Relaxed structures: Mg2Zn3S5

In Mg2Zn3S5, every S atom was replaced by O, Se or Te. Each began in the structure of Mg2Zn3S5, and the atoms and the lattice relaxed within its symmetry.

Mg2Zn3S5 (R3m), relaxed in PBE (VASP):
{"group": "R3m", "cell": {"a": 3.919, "c": 48.145}, "sites": [["Mg", "3a", 0, 0, 0.2663], ["Mg", "3a", 0, 0, 0.7339], ["S", "3a", 0, 0, 0.0853], ["S", "3a", 0, 0, 0.215], ["S", "3a", 0, 0, 0.4833], ["S", "3a", 0, 0, 0.6825], ["S", "3a", 0, 0, 0.951], ["Zn", "3a", 0, 0, 0.1343], ["Zn", "3a", 0, 0, 0.5323], ["Zn", "3a", 0, 0, 0.9999]]}

Mg2Zn3S5 (R3m), relaxed in AM05 (SIESTA):
{"group": "R3m", "cell": {"a": 3.907, "c": 48.064}, "sites": [["Mg", "3a", 0, 0, 0.2661], ["Mg", "3a", 0, 0, 0.7339], ["S", "3a", 0, 0, 0.0489], ["S", "3a", 0, 0, 0.3176], ["S", "3a", 0, 0, 0.5168], ["S", "3a", 0, 0, 0.7855], ["S", "3a", 0, 0, 0.9143], ["Zn", "3a", 0, 0, 0], ["Zn", "3a", 0, 0, 0.4681], ["Zn", "3a", 0, 0, 0.8654]]}

Mg2Zn3O5 (R3m), relaxed in PBE (VASP):
{"group": "R3m", "cell": {"a": 3.276, "c": 39.719}, "sites": [["Mg", "3a", 0, 0, 0.2662], ["Mg", "3a", 0, 0, 0.7326], ["O", "3a", 0, 0, 0.0507], ["O", "3a", 0, 0, 0.3163], ["O", "3a", 0, 0, 0.5169], ["O", "3a", 0, 0, 0.7828], ["O", "3a", 0, 0, 0.9176], ["Zn", "3a", 0, 0, 0.0002], ["Zn", "3a", 0, 0, 0.4665], ["Zn", "3a", 0, 0, 0.867]]}

Mg2Zn3Se5 (R3m), relaxed in PBE (VASP):
{"group": "R3m", "cell": {"a": 4.125, "c": 50.775}, "sites": [["Mg", "3a", 0, 0, 0.2662], ["Mg", "3a", 0, 0, 0.7338], ["Se", "3a", 0, 0, 0.049], ["Se", "3a", 0, 0, 0.3175], ["Se", "3a", 0, 0, 0.5168], ["Se", "3a", 0, 0, 0.785], ["Se", "3a", 0, 0, 0.9147], ["Zn", "3a", 0, 0, 0.0001], ["Zn", "3a", 0, 0, 0.4677], ["Zn", "3a", 0, 0, 0.8657]]}

Mg2Zn3Se5 (R3m), relaxed in AM05 (SIESTA):
{"group": "R3m", "cell": {"a": 4.118, "c": 50.68}, "sites": [["Mg", "3a", 0, 0, 0.2661], ["Mg", "3a", 0, 0, 0.7339], ["Se", "3a", 0, 0, 0.0489], ["Se", "3a", 0, 0, 0.3176], ["Se", "3a", 0, 0, 0.5168], ["Se", "3a", 0, 0, 0.7853], ["Se", "3a", 0, 0, 0.9144], ["Zn", "3a", 0, 0, 0.0001], ["Zn", "3a", 0, 0, 0.468], ["Zn", "3a", 0, 0, 0.8655]]}

Mg2Zn3Te5 (R3m), relaxed in PBE (VASP):
{"group": "R3m", "cell": {"a": 4.452, "c": 55.05}, "sites": [["Mg", "3a", 0, 0, 0.2663], ["Mg", "3a", 0, 0, 0.7341], ["Te", "3a", 0, 0, 0.0487], ["Te", "3a", 0, 0, 0.3177], ["Te", "3a", 0, 0, 0.5167], ["Te", "3a", 0, 0, 0.7854], ["Te", "3a", 0, 0, 0.9142], ["Zn", "3a", 0, 0, 0.0001], ["Zn", "3a", 0, 0, 0.4679], ["Zn", "3a", 0, 0, 0.8655]]}

Mg2Zn3Se5 (Cm), held on the lattice of Mg2Zn3S5, relaxed in PBE (VASP):
{"group": "Cm", "cell": {"a": 6.787, "b": 3.919, "c": 16.206, "beta": 98.02}, "sites": [["Mg", "2a", 0.2343, 0.5, 0.2021], ["Mg", "2a", 0.2666, 0, 0.7996], ["Se", "2a", 0.0165, 0.5, 0.5503], ["Se", "2a", 0.0493, 0, 0.1472], ["Se", "2a", 0.2848, 0.5, 0.355], ["Se", "2a", 0.3176, 0, 0.9527], ["Se", "2a", 0.4149, 0.5, 0.7443], ["Zn", "2a", 0.3653, 0.5, 0.5968], ["Zn", "2a", 0.4673, 0, 0.4024], ["Zn", "2a", 0.4999, 0.5, 0.9998]]}
